Relaxed structures: LiLuNiSn

In LiLuNiSn, every Lu atom was replaced by Y, Tb, Er or Tm. Each began in the structure of LiLuNiSn, and the atoms and the lattice relaxed within its symmetry.

LiLuNiSn (F-43m), relaxed in PBEsol (VASP):
{"group": "F-43m", "cell": {"a": 6.379}, "sites": [["Li", "4a", 0, 0, 0], ["Lu", "4c", 0.25, 0.25, 0.25], ["Ni", "4b", 0, 0, 0.5], ["Sn", "4d", 0.25, 0.25, 0.75]]}

LiLuNiSn (F-43m), relaxed in WC (ABINIT):
{"group": "F-43m", "cell": {"a": 6.386}, "sites": [["Li", "4a", 0, 0, 0], ["Lu", "4c", 0.25, 0.25, 0.25], ["Ni", "4b", 0, 0, 0.5], ["Sn", "4d", 0.25, 0.25, 0.75]]}

LiLuNiSn (F-43m), relaxed in MS0 (VASP):
{"group": "F-43m", "cell": {"a": 6.371}, "sites": [["Li", "4a", 0, 0, 0], ["Lu", "4c", 0.25, 0.25, 0.25], ["Ni", "4b", 0, 0, 0.5], ["Sn", "4d", 0.25, 0.25, 0.75]]}

LiYNiSn (F-43m), relaxed in WC (ABINIT):
{"group": "F-43m", "cell": {"a": 6.481}, "sites": [["Li", "4a", 0, 0, 0], ["Ni", "4b", 0, 0, 0.5], ["Sn", "4d", 0.25, 0.25, 0.75], ["Y", "4c", 0.25, 0.25, 0.25]]}

LiYNiSn (F-43m), relaxed in r2SCAN (VASP):
{"group": "F-43m", "cell": {"a": 6.524}, "sites": [["Li", "4a", 0, 0, 0], ["Ni", "4b", 0, 0, 0.5], ["Sn", "4d", 0.25, 0.25, 0.75], ["Y", "4c", 0.25, 0.25, 0.25]]}

LiYNiSn (F-43m), relaxed in MS0 (VASP):
{"group": "F-43m", "cell": {"a": 6.494}, "sites": [["Li", "4a", 0, 0, 0], ["Ni", "4b", 0, 0, 0.5], ["Sn", "4d", 0.25, 0.25, 0.75], ["Y", "4c", 0.25, 0.25, 0.25]]}

LiErNiSn (F-43m), spin-polarized, relaxed in r2SCAN (VASP):
{"group": "F-43m", "cell": {"a": 6.474}, "sites": [["Er", "4c", 0.25, 0.25, 0.25], ["Li", "4a", 0, 0, 0], ["Ni", "4b", 0, 0, 0.5], ["Sn", "4d", 0.25, 0.25, 0.75]]}

LiTmNiSn (F-43m), spin-polarized, relaxed in r2SCAN (VASP):
{"group": "F-43m", "cell": {"a": 6.498}, "sites": [["Li", "4a", 0, 0, 0], ["Ni", "4b", 0, 0, 0.5], ["Sn", "4d", 0.25, 0.25, 0.75], ["Tm", "4c", 0.25, 0.25, 0.25]]}

LiTmNiSn (F-43m), spin-polarized, relaxed in MS0 (VASP):
{"group": "F-43m", "cell": {"a": 6.435}, "sites": [["Li", "4a", 0, 0, 0], ["Ni", "4b", 0, 0, 0.5], ["Sn", "4d", 0.25, 0.25, 0.75], ["Tm", "4c", 0.25, 0.25, 0.25]]}
